Computed properties of Ba2OsBiO6 (R-3)

The starting structure is a calculated one, made by putting other elements into a structure from the Materials Project or the Crystallography Open Database and relaxing it with the learned potential PET-OMat.

Method
We optimised the atoms and lattice with plane-wave r2SCAN in VASP, keeping the symmetry. We then ran G0W0@r2SCAN (VASP) on the result. For comparison we relaxed it with PBEsol (VASP).

Computing times, on virtual CPUs of a shared Intel Xeon server
Method | k-points | One run
r2SCAN (VASP) | 6×6×6 | 4.9 min on 6 CPUs
PBEsol (VASP) | 6×6×6 | 3.1 min on 4 CPUs
LAK (VASP) | 6×6×6 | 9.6 min on 4 CPUs
TASK (VASP) | 6×6×6 | 4.2 min on 4 CPUs
HSE12s (VASP) | 3×3×3 | 9.6 min on 16 CPUs
HSE06 (VASP) | 3×3×3 | 7.5 min on 16 CPUs
G0W0@r2SCAN (VASP) | 4×4×4 | 39 min on 16 CPUs
One run is the wall time to compute the 10-atom cell from scratch, at fixed geometry with those k-points, plus any analysis of its bands, orbitals and charges, which differs between methods. Semilocal runs correct the energies, forces and stresses of HSE12s (VASP) and HSE06 (VASP) for a coarse k-mesh, and a single run's time leaves them out.

The G0W0@r2SCAN gap is rough, as its basis and k-mesh aren't fully converged. Spin-orbit coupling is left out of the properties listed below, though the crystal holds Bi and Os. The spins were started parallel, and another order may lie lower. A review of the runs doubts the band gap and spin moment per atom from LAK (VASP), as the run may have ended in a false, metastable or unconverged electronic or spin state. A review of the runs doubts the spin moment per atom from LAK (VASP), as a missing or small moment may come from starting with too little spin, or none.

Structure
The crystal is trigonal (R-3). Its primitive cell in extended XYZ format, in Å:
10
Lattice="3.0265 1.7473 4.8697 -3.0265 1.7473 4.8697 0 -3.4947 4.8697" pbc="T T T"
O -1.248 -1.038 8.443
O 1.248 1.038 6.166
O 1.523 -0.562 8.443
O -1.523 0.562 6.166
O -0.274 1.6 8.443
O 0.274 -1.6 6.166
Ba 0 0 3.671
Ba 0 0 10.938
Os 0 0 7.305
Bi 0 0 0

Properties
Property | Method and value
Band gap (eV) | r2SCAN gives 1.05, G0W0@r2SCAN gives 1.87, PBEsol gives 0.21
Formation energy (eV/atom) | r2SCAN gives −2.066, PBEsol gives −1.926
Spin moment per atom (μB) | r2SCAN gives 0.30, PBEsol gives 0.30
Volume per atom (Å³) | r2SCAN gives 15.45, PBEsol gives 15.18

In r2SCAN the valence edge is mainly Os d and O p; the conduction edge is mainly Os d. LAK in the program VASP disagrees on the spin moment per atom, giving 0.00 μB. evGW0@r2SCAN in the program VASP has no result, as it needs a gap in the underlying bands, and they have none.

Stability
At 0 K, r2SCAN finds it unstable against strain.